Relaxed structures from a DFT study of C on Ge's site in GeO2 (P3121)

They can include metastable forms and reference structures, such as a clean host or a free molecule. Learned potentials proposed many of the starting structures, and made any amorphous part.

A periodic cell (CGe23O48), relaxed in r2SCAN:
72
Lattice="-4.9875 -8.6387 0 -9.9751 0 0 0 0 -11.3487" pbc="T T T"
Ge -13.463 -6.486 -11.216
Ge -6.203 -1.868 -11.184
O -9.23 -4.652 -10.901
O -1.817 -0.312 -10.868
O -4.149 -4.932 -10.715
O -6.823 -0.303 -10.573
O -8.841 -7.284 -9.955
O -11.275 -2.907 -9.96
O -6.28 -3.095 -9.926
O -13.42 -7.565 -9.784
Ge -7.824 -8.636 -9.458
Ge -10.209 -4.224 -9.492
C -7.617 -0.002 -9.46
Ge -5.223 -4.41 -9.422
O -8.424 -1.08 -9.135
O -6.286 -5.729 -8.952
O -11.262 -5.541 -8.987
O -3.852 -1.35 -8.962
O -11.81 -8.334 -8.347
O -9.133 -3.708 -8.198
O -6.808 -8.322 -8.046
O -4.241 -3.98 -8.016
Ge -11.189 -6.772 -7.733
Ge -8.47 -2.155 -7.698
Ge -3.602 -2.405 -7.559
Ge -6.176 -6.764 -7.528
O -9.541 -7.054 -7.146
O -6.873 -2.554 -7.087
O -1.914 -2.618 -7.105
O -4.519 -6.994 -7.007
O -11.972 -6.136 -6.28
O -9.407 -1.51 -6.336
O -7.058 -6.047 -6.187
O -4.378 -1.733 -6.119
Ge -8.737 -6.33 -5.739
Ge -3.636 -6.278 -5.665
Ge -11.036 -1.869 -5.75
Ge -6.06 -1.946 -5.646
O -9.335 -4.741 -5.275
O -6.688 -0.365 -5.19
O -1.751 -0.343 -5.191
O -4.204 -4.696 -5.132
O -8.851 -7.352 -4.303
O -6.303 -3.036 -4.274
O -11.188 -2.905 -4.322
O -13.725 -7.297 -4.228
Ge -10.233 -4.294 -3.825
Ge -7.693 0 -3.784
Ge -2.771 0 -3.784
Ge -5.242 -4.343 -3.742
O -11.294 -5.601 -3.292
O -8.734 -1.343 -3.34
O -3.855 -1.293 -3.265
O -6.196 -5.734 -3.248
O -11.678 -8.272 -2.376
O -6.744 -8.293 -2.374
O -9.195 -3.942 -2.435
O -4.343 -3.9 -2.291
Ge -11.052 -6.691 -1.92
Ge -8.624 -2.362 -1.901
Ge -6.051 -6.768 -1.818
Ge -3.745 -2.311 -1.826
O -9.369 -6.904 -1.448
O -2.068 -2.595 -1.375
O -6.984 -2.506 -1.287
O -4.424 -7.13 -1.23
O -9.506 -1.645 -0.558
O -11.865 -6.085 -0.478
O -6.905 -6.017 -0.464
O -4.554 -1.59 -0.42
Ge -8.592 -6.229 -0.01
Ge -1.187 -1.872 -0.036

A periodic cell (CGe23O48, charge +4), relaxed in r2SCAN:
72
Lattice="-4.9875 -8.6387 0 -9.9751 0 0 0 0 -11.3487" pbc="T T T"
Ge -8.659 -6.232 -11.324
Ge -1.115 -1.915 -11.271
Ge -6.101 -1.903 -11.237
O -9.317 -4.658 -10.888
O -1.785 -0.34 -10.863
O -4.103 -4.433 -10.808
O -6.64 -0.29 -10.56
O -8.833 -7.286 -9.914
O -6.346 -2.974 -9.87
O -11.154 -2.862 -9.779
O -13.516 -7.887 -9.718
C -12.242 -8.613 -9.475
Ge -5.264 -4.324 -9.476
Ge -2.811 -0.003 -9.459
Ge -10.25 -4.324 -9.428
O -8.6 -0.558 -9.303
O -6.184 -5.775 -9.119
O -11.333 -5.675 -9.043
O -3.841 -1.359 -8.999
O -11.653 -8.353 -8.36
O -6.76 -8.311 -8.064
O -9.086 -4.218 -8.097
O -4.328 -3.987 -8.019
Ge -11.097 -6.747 -7.675
Ge -6.109 -6.734 -7.635
Ge -3.672 -2.412 -7.589
O -9.474 -7.094 -7.1
O -4.444 -6.973 -7.095
O -2.022 -2.708 -7.044
Ge -8.661 -3.315 -6.682
O -6.963 -2.947 -6.733
O -11.92 -6.133 -6.258
O -6.984 -5.979 -6.288
O -9.509 -1.867 -6.195
O -4.477 -1.658 -6.206
Ge -8.607 -6.376 -5.749
Ge -13.583 -6.268 -5.701
Ge -1.231 -1.921 -5.68
Ge -6.062 -1.985 -5.534
O -9.149 -4.625 -5.349
O -6.781 -0.42 -5.19
O -1.792 -0.33 -5.214
O -4.161 -4.688 -5.12
O -13.778 -7.297 -4.276
O -8.773 -7.266 -4.252
O -11.305 -2.988 -4.264
O -6.098 -2.918 -4.026
Ge -10.193 -4.257 -3.818
Ge -7.762 -0.004 -3.781
Ge -2.775 -0.004 -3.782
Ge -5.201 -4.389 -3.738
O -11.089 -5.727 -3.529
O -6.307 -5.663 -3.295
O -8.79 -1.351 -3.289
O -3.774 -1.391 -3.313
O -6.778 -8.318 -2.351
O -11.783 -8.223 -2.362
O -9.146 -3.957 -2.441
O -4.158 -4.025 -2.207
Ge -11.052 -6.662 -2.023
Ge -6.219 -6.729 -1.876
Ge -8.593 -2.376 -1.863
Ge -3.607 -2.275 -1.813
O -9.461 -6.982 -1.363
O -4.521 -6.788 -1.358
O -1.986 -2.677 -1.269
O -6.932 -2.517 -1.302
Ge -3.675 -5.337 -0.874
O -11.953 -5.709 -0.817
O -7.007 -5.943 -0.512
O -9.43 -1.661 -0.473
O -4.483 -1.552 -0.47

A periodic cell (CGe23O48, charge -2), relaxed in r2SCAN:
72
Lattice="-4.9875 -8.6387 0 -9.9751 0 0 0 0 -11.3487" pbc="T T T"
Ge -8.615 -6.262 -11.301
Ge -6.468 -1.814 -11.323
O -9.252 -4.689 -10.872
O -1.727 -0.352 -10.873
O -4.212 -4.659 -10.842
O -11.443 -8.028 -10.424
O -6.444 -3.136 -9.959
O -11.28 -2.978 -10.011
O -8.683 -7.267 -9.856
O -13.42 -7.162 -9.833
C -12.254 -7.734 -9.574
Ge -5.297 -4.312 -9.473
Ge -2.732 -0.051 -9.456
Ge -10.118 -4.158 -9.417
O -8.889 -1.308 -9.192
O -6.103 -5.841 -9.039
O -11.219 -5.434 -8.873
O -3.81 -1.342 -8.944
O -12.023 -7.919 -8.268
O -6.759 -8.359 -8.003
O -4.266 -3.982 -8.046
O -9.09 -3.904 -8.024
Ge -8.538 -2.182 -7.794
Ge -6.064 -6.801 -7.577
Ge -3.61 -2.424 -7.563
Ge -11.142 -6.546 -7.531
O -6.869 -2.435 -7.174
O -1.918 -2.654 -7.126
O -9.547 -7.073 -7.011
O -4.453 -7.045 -6.935
O -6.971 -6.047 -6.257
O -9.345 -1.719 -6.217
O -11.976 -5.953 -6.103
O -4.384 -1.744 -6.119
Ge -8.602 -6.351 -5.693
Ge -11.002 -1.983 -5.748
Ge -6.096 -1.918 -5.702
Ge -3.656 -6.272 -5.576
O -9.23 -4.782 -5.224
O -1.705 -0.457 -5.159
O -4.304 -4.709 -5.128
O -6.656 -0.333 -5.136
O -11.294 -3.087 -4.385
O -8.712 -7.388 -4.273
O -6.345 -3.017 -4.332
O -13.756 -7.349 -4.181
Ge -10.288 -4.423 -3.859
Ge -2.731 -0.118 -3.762
Ge -5.293 -4.285 -3.712
Ge -7.727 -0.07 -3.749
O -11.23 -5.84 -3.405
O -8.736 -1.452 -3.37
O -6.262 -5.697 -3.278
O -3.836 -1.365 -3.225
O -6.697 -8.318 -2.384
O -9.354 -4.061 -2.42
O -4.197 -3.979 -2.378
O -11.78 -8.323 -2.293
Ge -8.535 -2.555 -1.97
Ge -11.095 -6.749 -1.888
Ge -6.11 -6.745 -1.863
Ge -3.715 -2.383 -1.743
O -6.906 -2.948 -1.524
O -1.986 -2.563 -1.405
O -9.449 -7.005 -1.329
O -4.477 -7.034 -1.258
O -11.968 -5.801 -0.686
O -9.408 -1.73 -0.661
O -6.962 -6.033 -0.502
O -4.602 -1.763 -0.401
Ge -13.54 -6.187 -0.009
Ge -11.032 -1.91 -0.047

A periodic cell (CGe23O48, charge +3, atomic moments summing to 0.8 μB), relaxed in r2SCAN:
72
Lattice="-4.9875 -8.6387 0 -9.9751 0 0 0 0 -11.3487" pbc="T T T"
Ge -8.658 -6.274 -11.279
Ge -11.039 -1.873 -11.276
Ge -6.025 -2.171 -11.218
O -9.255 -4.67 -10.864
O -4.315 -4.354 -10.899
O -1.802 -0.331 -10.867
O -12.947 -7.881 -10.552
O -6.298 -0.609 -10.244
O -13.509 -6.764 -10.097
O -8.868 -7.347 -9.884
O -6.422 -3.144 -9.818
O -11.037 -2.776 -9.754
C -12.007 -8.432 -9.664
Ge -2.847 -0.082 -9.458
Ge -5.29 -4.435 -9.396
Ge -10.157 -4.25 -9.42
O -6.146 -5.93 -9.096
O -11.313 -5.533 -9.027
O -3.816 -1.493 -9.024
O -11.945 -8.089 -8.458
O -6.861 -8.415 -8.011
O -9.039 -4.233 -8.049
O -4.297 -4.081 -7.993
Ge -6.153 -6.867 -7.591
Ge -11.211 -6.584 -7.641
Ge -3.656 -2.489 -7.571
O -9.631 -7.093 -7.073
O -4.52 -7.081 -7.001
O -2.006 -2.775 -7.027
O -6.928 -2.991 -6.651
Ge -8.626 -3.353 -6.615
O -7.072 -6.041 -6.315
O -12.041 -6.055 -6.22
O -9.491 -1.909 -6.156
O -4.457 -1.702 -6.202
Ge -8.678 -6.434 -5.751
Ge -1.22 -1.972 -5.68
Ge -3.713 -6.314 -5.645
Ge -6.027 -1.989 -5.486
O -9.164 -4.662 -5.322
O -6.736 -0.411 -5.16
O -1.775 -0.375 -5.21
O -4.261 -4.724 -5.096
O -8.811 -7.352 -4.267
O -13.783 -7.326 -4.21
O -11.304 -3.006 -4.234
O -6.075 -2.893 -3.957
Ge -10.196 -4.272 -3.781
Ge -2.775 -0.064 -3.79
Ge -7.744 -0.022 -3.755
Ge -5.233 -4.398 -3.675
O -11.062 -5.763 -3.519
O -6.385 -5.647 -3.266
O -3.737 -1.47 -3.304
O -8.723 -1.414 -3.302
O -6.801 -8.339 -2.361
O -9.15 -3.98 -2.407
O -11.789 -8.236 -2.318
O -4.134 -4.091 -2.191
Ge -11.068 -6.668 -1.992
Ge -6.259 -6.748 -1.878
Ge -8.578 -2.395 -1.847
Ge -3.553 -2.362 -1.804
O -4.546 -6.827 -1.434
O -9.494 -6.993 -1.31
O -6.923 -2.621 -1.284
O -1.928 -2.694 -1.248
O -11.978 -5.682 -0.812
Ge -3.727 -5.433 -0.782
O -7.005 -6.018 -0.469
O -9.383 -1.653 -0.47
O -4.469 -1.652 -0.48

A periodic cell (CGe23O48, charge +3, atomic moments summing to 0.9 μB), relaxed in r2SCAN:
72
Lattice="-4.9875 -8.6387 0 -9.9751 0 0 0 0 -11.3487" pbc="T T T"
Ge -6.053 -1.98 -11.267
O -9.257 -4.776 -11.167
O -4.112 -4.821 -10.768
O -6.905 -0.419 -10.776
O -1.704 -0.314 -10.778
O -8.851 -7.312 -10.058
Ge -10.605 -4.617 -10.081
O -11.383 -3.073 -10.144
O -13.23 -7.491 -9.989
O -6.225 -3.039 -9.894
C -12.254 -8.307 -9.805
Ge -2.859 -0.014 -9.472
Ge -5.209 -4.41 -9.438
O -11.58 -5.665 -9.081
O -6.273 -5.749 -9.055
O -3.886 -1.38 -9.053
O -11.667 -8.352 -8.659
O -9.429 -4.475 -8.474
O -9.217 -3.196 -8.185
O -6.976 -8.263 -7.986
O -4.26 -4.001 -8.009
Ge -11.301 -6.776 -7.737
Ge -6.257 -6.717 -7.581
Ge -3.669 -2.393 -7.618
O -9.653 -7.016 -7.167
O -1.98 -2.502 -7.108
O -4.627 -6.999 -7.009
O -6.982 -2.81 -6.64
Ge -8.673 -3.009 -6.403
O -12.077 -6.161 -6.309
O -7.193 -5.835 -6.35
O -4.441 -1.618 -6.223
O -9.574 -1.595 -5.969
Ge -8.8 -6.259 -5.818
Ge -3.757 -6.236 -5.685
Ge -1.362 -1.718 -5.662
Ge -5.988 -1.87 -5.464
O -9.366 -4.477 -5.426
O -4.268 -4.622 -5.203
O -6.74 -0.309 -5.172
O -1.929 -0.136 -5.191
O -8.92 -7.082 -4.28
O -11.489 -2.871 -4.311
O -13.788 -7.218 -4.222
O -6.152 -2.86 -4.022
Ge -12.724 -8.535 -3.759
Ge -10.36 -4.09 -3.796
Ge -7.871 -8.422 -3.732
Ge -5.148 -4.275 -3.706
O -11.227 -5.548 -3.384
O -6.165 -5.641 -3.281
O -8.741 -1.246 -3.252
O -3.91 -1.146 -3.295
O -9.164 -3.838 -2.552
O -6.76 -8.198 -2.382
O -11.713 -8.142 -2.363
O -4.113 -3.89 -2.331
Ge -10.945 -6.615 -1.999
Ge -5.972 -6.704 -1.895
Ge -8.558 -2.31 -1.861
Ge -3.633 -2.24 -1.927
O -9.287 -6.996 -1.564
O -1.927 -2.423 -1.526
O -4.329 -7.074 -1.342
O -6.912 -2.584 -1.317
O -6.793 -6.003 -0.491
O -11.74 -5.922 -0.505
O -4.437 -1.593 -0.472
O -9.404 -1.728 -0.43
Ge -8.468 -6.338 -0.135
Ge -1.14 -1.846 -0.064
Ge -13.425 -6.301 -0.048

A periodic cell (CGe23O48, charge +2), relaxed in r2SCAN:
72
Lattice="-4.9875 -8.6387 0 -9.9751 0 0 0 0 -11.3487" pbc="T T T"
Ge -8.586 -6.243 -11.333
Ge -1.079 -1.865 -11.335
O -7.017 -0.502 -11.09
O -9.245 -4.666 -10.902
O -1.754 -0.31 -10.856
O -4.131 -4.695 -10.817
O -6.304 -3.074 -9.964
O -8.838 -7.3 -9.937
O -13.231 -7.137 -9.828
O -11.06 -2.781 -9.816
O -7.703 -0.695 -9.8
Ge -5.249 -4.39 -9.472
Ge -10.161 -4.239 -9.467
Ge -2.816 -0.016 -9.471
C -12.636 -8.106 -9.293
O -6.18 -5.824 -9.07
O -11.331 -5.47 -8.972
O -3.846 -1.377 -9.035
O -11.993 -8.035 -8.208
O -9.051 -4.189 -8.089
O -6.851 -8.315 -8.011
O -4.331 -3.99 -8.023
Ge -6.153 -6.761 -7.58
Ge -11.246 -6.473 -7.552
Ge -3.705 -2.402 -7.604
O -2.048 -2.655 -7.065
O -9.667 -7.028 -7.021
O -4.522 -6.997 -6.971
O -6.998 -2.877 -6.772
Ge -8.681 -3.283 -6.662
O -7.085 -5.951 -6.301
O -9.553 -1.854 -6.169
O -4.507 -1.633 -6.228
O -12.064 -5.863 -6.147
Ge -8.683 -6.356 -5.727
Ge -1.286 -1.893 -5.683
Ge -3.74 -6.199 -5.601
Ge -6.095 -1.932 -5.56
O -9.231 -4.604 -5.345
O -4.389 -4.635 -5.151
O -6.813 -0.354 -5.244
O -1.796 -0.293 -5.182
O -11.404 -2.99 -4.288
O -8.794 -7.25 -4.233
O -13.762 -7.237 -4.177
O -6.257 -2.882 -4.08
Ge -12.735 -8.613 -3.789
Ge -10.302 -4.253 -3.816
Ge -7.745 -8.597 -3.725
Ge -5.274 -4.284 -3.661
O -11.159 -5.728 -3.451
O -8.767 -1.329 -3.32
O -3.761 -1.331 -3.284
O -6.252 -5.675 -3.216
O -9.215 -3.951 -2.492
O -11.652 -8.293 -2.424
O -6.712 -8.281 -2.34
O -4.183 -3.97 -2.309
Ge -10.977 -6.728 -1.995
Ge -8.588 -2.395 -1.923
Ge -3.593 -2.369 -1.857
Ge -6.088 -6.725 -1.804
O -9.334 -6.948 -1.429
O -6.948 -2.799 -1.43
O -1.944 -2.648 -1.312
O -4.443 -7.081 -1.23
O -11.822 -5.968 -0.627
O -9.4 -1.698 -0.531
O -4.499 -1.653 -0.512
O -6.903 -5.988 -0.43
Ge -13.457 -6.187 -0.083
Ge -6.137 -2.079 -0.047

A periodic cell (CGe23O48, charge +2), relaxed in r2SCAN:
72
Lattice="-4.9875 -8.6387 0 -9.9751 0 0 0 0 -11.3487" pbc="T T T"
Ge -8.45 -6.243 -11.316
O -9.142 -4.656 -10.89
O -6.668 -0.364 -10.913
O -1.678 -0.278 -10.769
O -3.986 -4.957 -10.659
C -7.703 -0.216 -10.167
O -13.414 -7.824 -10.141
O -6.195 -3.172 -10.066
O -11.37 -2.975 -10.073
O -8.697 -7.223 -9.876
Ge -10.407 -4.372 -9.733
Ge -7.707 -8.59 -9.368
Ge -5.166 -4.459 -9.446
O -7.893 -1.246 -9.395
O -11.292 -5.702 -8.96
O -3.819 -1.271 -8.971
O -6.212 -5.774 -8.946
O -9.155 -1.276 -8.687
O -9.667 -4.047 -7.996
O -4.254 -3.949 -8.035
O -6.737 -8.283 -7.914
Ge -3.713 -2.344 -7.573
Ge -6.006 -6.74 -7.474
Ge -8.852 -2.524 -7.361
Ge -10.643 -5.607 -7.302
O -4.295 -6.869 -7.059
O -7.146 -2.741 -7.06
O -9.381 -6.77 -6.965
O -2.047 -2.545 -7.032
O -4.618 -1.682 -6.221
O -6.797 -5.968 -6.082
O -11.855 -5.563 -6.075
O -9.583 -1.785 -5.977
Ge -3.537 -6.06 -5.679
Ge -6.26 -1.985 -5.686
Ge -1.323 -1.882 -5.568
Ge -8.446 -6.212 -5.547
O -9.297 -4.653 -5.274
O -6.895 -0.392 -5.297
O -4.288 -4.545 -5.198
O -1.84 -0.276 -5.105
O -13.604 -7.095 -4.256
O -6.402 -3.003 -4.25
O -11.43 -3.003 -4.215
O -8.744 -7.172 -4.115
Ge -12.692 -8.531 -3.81
Ge -5.279 -4.28 -3.766
Ge -10.247 -4.239 -3.8
Ge -7.754 -8.555 -3.642
O -6.221 -5.682 -3.267
O -11.183 -5.613 -3.251
O -3.841 -1.255 -3.271
O -8.826 -1.125 -3.235
O -11.576 -8.262 -2.454
O -9.16 -3.843 -2.475
O -6.69 -8.263 -2.268
O -4.286 -3.913 -2.341
Ge -10.89 -6.729 -1.932
Ge -3.583 -2.359 -1.923
Ge -8.593 -2.274 -1.928
Ge -6.008 -6.694 -1.842
O -1.892 -2.521 -1.472
O -9.237 -6.961 -1.381
O -4.334 -7.05 -1.375
O -6.916 -2.537 -1.445
O -11.714 -6.118 -0.462
O -9.387 -1.68 -0.452
O -4.356 -1.699 -0.462
O -6.778 -5.947 -0.433
Ge -1.124 -1.815 -0.053
Ge -13.382 -6.413 -0.044
Ge -6.008 -2.052 -0.042

A periodic cell (CGe23O48, charge +1, atomic moments summing to 0.8 μB), relaxed in r2SCAN:
72
Lattice="-4.9875 -8.6387 0 -9.9751 0 0 0 0 -11.3487" pbc="T T T"
Ge -13.538 -6.387 -11.246
O -6.644 -0.381 -11.001
O -9.271 -4.679 -10.924
O -1.757 -0.311 -10.918
O -4.174 -4.841 -10.727
O -8.838 -7.319 -9.969
O -6.285 -3.03 -10.002
O -11.245 -2.851 -9.974
O -13.631 -7.48 -9.754
Ge -10.211 -4.189 -9.522
Ge -2.797 -0.019 -9.511
Ge -5.264 -4.344 -9.423
C -13.081 -8.348 -8.985
O -6.303 -5.685 -8.965
O -11.3 -5.459 -8.954
O -3.825 -1.355 -9.001
O -8.671 -0.85 -8.875
O -12.023 -8.123 -8.28
O -9.079 -3.698 -8.256
O -6.793 -8.31 -8.089
O -4.275 -3.949 -8.018
Ge -6.199 -6.744 -7.557
Ge -11.206 -6.594 -7.634
Ge -3.595 -2.385 -7.579
Ge -8.517 -2.192 -7.581
O -9.589 -7.042 -7.133
O -1.911 -2.621 -7.112
O -6.851 -2.441 -7.132
O -4.536 -7.004 -7.03
O -12.027 -6.06 -6.192
O -7.081 -6.047 -6.205
O -9.422 -1.603 -6.206
O -4.368 -1.685 -6.146
Ge -8.744 -6.343 -5.72
Ge -1.117 -1.917 -5.698
Ge -3.71 -6.291 -5.641
Ge -6.037 -1.904 -5.645
O -9.405 -4.773 -5.28
O -4.321 -4.711 -5.202
O -6.712 -0.342 -5.178
O -1.739 -0.349 -5.194
O -8.862 -7.376 -4.3
O -11.278 -2.978 -4.299
O -6.308 -3.01 -4.295
O -13.784 -7.321 -4.216
Ge -10.284 -4.345 -3.804
Ge -5.272 -4.337 -3.761
Ge -7.739 -0.019 -3.773
Ge -2.763 -0.01 -3.793
O -8.771 -1.369 -3.335
O -3.791 -1.359 -3.31
O -6.239 -5.709 -3.244
O -11.34 -5.643 -3.241
O -9.189 -3.999 -2.462
O -6.751 -8.293 -2.379
O -4.202 -4.004 -2.398
O -11.738 -8.314 -2.341
Ge -11.086 -6.742 -1.88
Ge -8.582 -2.433 -1.938
Ge -3.542 -2.44 -1.939
Ge -6.095 -6.755 -1.827
O -6.896 -2.672 -1.472
O -1.859 -2.637 -1.466
O -9.4 -6.944 -1.438
O -4.471 -7.127 -1.203
O -6.933 -6.005 -0.468
O -4.338 -1.836 -0.485
O -9.367 -1.717 -0.522
O -11.887 -6.156 -0.406
Ge -6.038 -2.018 -0.079
Ge -1.09 -1.861 -0.08
Ge -8.614 -6.252 -0.014

A periodic cell (CGe53O108), relaxed in r2SCAN:
162
Lattice="7.4813 -4.3193 -11.3487 0 8.6387 -11.3487 7.4813 4.3193 11.3487" pbc="T T T"
O 8.026 2.811 -17.663
Ge 6.406 2.428 -17.066
O 5.745 3.969 -16.505
O 6.244 1.359 -15.661
O 3.64 5.639 -15.597
O 8.643 5.655 -15.603
Ge 7.232 0.004 -15.123
Ge 4.707 4.32 -15.117
Ge 9.684 4.32 -15.141
O 8.66 2.968 -14.669
O 6.106 7.342 -14.585
O 11.116 7.329 -14.648
O 8.222 0.365 -13.706
O 5.63 4.73 -13.667
O 10.66 4.689 -13.717
Ge 8.853 1.938 -13.244
Ge 6.221 6.309 -13.153
Ge 11.278 6.268 -13.246
O 5.533 1.707 -12.742
O 7.899 6.036 -12.691
O 2.965 6.131 -12.63
O 8.034 2.631 -11.84
O 5.395 7.044 -11.762
O 10.45 6.955 -11.847
Ge 13.763 6.759 -11.371
Ge 6.368 2.37 -11.331
Ge 11.339 2.427 -11.348
Ge 8.788 6.708 -11.327
Ge 3.74 6.789 -11.183
O 10.693 3.987 -10.853
O 13.12 8.319 -10.872
O 5.738 3.927 -10.805
O 8.166 8.281 -10.844
O 8.302 -0.617 -10.73
O 3.122 8.355 -10.574
O 6.226 1.24 -9.985
O 13.63 5.719 -9.951
O 11.175 1.381 -9.935
O 3.624 5.613 -9.88
O 8.627 5.649 -9.922
C 2.324 8.645 -9.451
Ge 7.148 8.644 -9.451
Ge 12.12 8.643 -9.451
Ge 7.237 -0.089 -9.435
Ge 4.711 4.305 -9.42
Ge 9.685 4.326 -9.441
O 1.502 7.568 -9.123
O 8.655 2.98 -8.963
O 11.102 7.291 -8.971
O 6.15 -1.385 -8.948
O 3.686 2.956 -8.949
O 6.121 7.306 -8.947
O 3.125 8.936 -8.33
O 0.821 4.951 -8.172
O 8.167 9.005 -8.057
O 8.215 0.344 -8.027
O 5.715 4.685 -8.018
O 10.703 4.682 -8.04
O 13.125 8.968 -8.034
Ge 1.486 6.504 -7.683
Ge 8.845 1.92 -7.562
Ge 11.338 6.252 -7.556
Ge 6.284 -2.43 -7.532
Ge 3.864 1.905 -7.543
Ge 6.359 6.253 -7.546
O 5.543 1.679 -7.066
O 10.522 1.697 -7.072
O 8.038 6.024 -7.074
O 13.018 6.03 -7.08
O 3.084 6.103 -7.075
O 5.397 10.237 -7.133
O 7.95 -2.671 -7.048
O 10.448 -1.804 -6.269
O 8.031 2.618 -6.158
O 13.021 2.633 -6.151
O 10.525 6.951 -6.153
O 5.47 -1.705 -6.146
O 3.063 2.611 -6.135
O 5.577 6.946 -6.118
Ge 8.799 -1.957 -5.682
Ge 3.799 -1.943 -5.653
Ge 6.359 2.379 -5.664
Ge 11.342 2.395 -5.673
Ge 8.852 6.715 -5.663
Ge 1.386 2.396 -5.648
Ge 3.896 6.73 -5.644
O 3.179 -0.365 -5.184
O 8.193 -0.387 -5.166
O 5.732 3.949 -5.173
O 0.743 3.966 -5.192
O 10.713 3.963 -5.177
O 3.241 8.296 -5.181
O 8.219 8.285 -5.18
O 6.163 1.326 -4.261
O 11.16 1.353 -4.259
O 3.675 5.648 -4.268
O 8.659 5.655 -4.264
O 6.101 9.94 -4.31
O 1.185 1.36 -4.229
Ge 2.207 0.006 -3.759
Ge 7.192 -0.012 -3.756
Ge 12.187 0.007 -3.781
Ge 4.722 4.323 -3.774
Ge 9.702 4.324 -3.775
Ge 7.189 8.656 -3.793
O 3.671 2.998 -3.283
O 8.657 2.995 -3.283
O 6.163 7.317 -3.29
O 11.157 7.295 -3.294
O 8.643 11.633 -3.296
O 13.727 2.964 -3.239
O 3.248 0.351 -2.371
O 8.222 0.363 -2.372
O 13.225 0.357 -2.394
O 5.722 4.699 -2.369
O 10.713 4.685 -2.372
O 8.192 9.034 -2.385
Ge 3.896 1.92 -1.905
Ge 8.85 1.933 -1.885
Ge 6.353 6.269 -1.882
Ge 11.338 6.255 -1.878
Ge 8.797 10.604 -1.869
Ge 13.887 1.897 -1.832
O 5.577 1.714 -1.429
O 10.525 1.698 -1.397
O 3.042 6.032 -1.394
O 8.023 6.026 -1.386
O 5.469 10.351 -1.407
O 0.545 1.518 -1.237
O 3.083 2.546 -0.474
O 8.04 2.624 -0.472
O 13.018 2.618 -0.472
O 5.531 6.977 -0.488
O 10.516 6.955 -0.48
O 7.948 11.32 -0.504
Ge 6.359 2.403 0
Ge 11.339 2.397 0.006
Ge 8.841 6.729 0.013
Ge 1.483 2.148 0.131
O 5.729 3.974 0.484
O 10.707 3.967 0.495
O 8.211 8.306 0.474
O 6.121 1.345 1.396
O 11.103 1.357 1.42
O 8.659 5.669 1.416
O 1.5 1.084 1.572
Ge 9.69 4.324 1.896
Ge 4.722 4.354 1.886
Ge 7.237 8.743 1.882
O 3.639 3.042 2.336
O 8.631 3.004 2.379
O 6.23 7.411 2.433
O 5.748 4.733 3.271
O 10.699 4.665 3.308
Ge 3.745 1.86 3.633
Ge 8.787 1.937 3.779
Ge 6.379 6.294 3.789
O 10.449 1.687 4.3
O 8.051 6.046 4.284
O 7.897 2.606 5.144
Ge 6.219 2.333 5.607
O 5.628 3.912 6.119
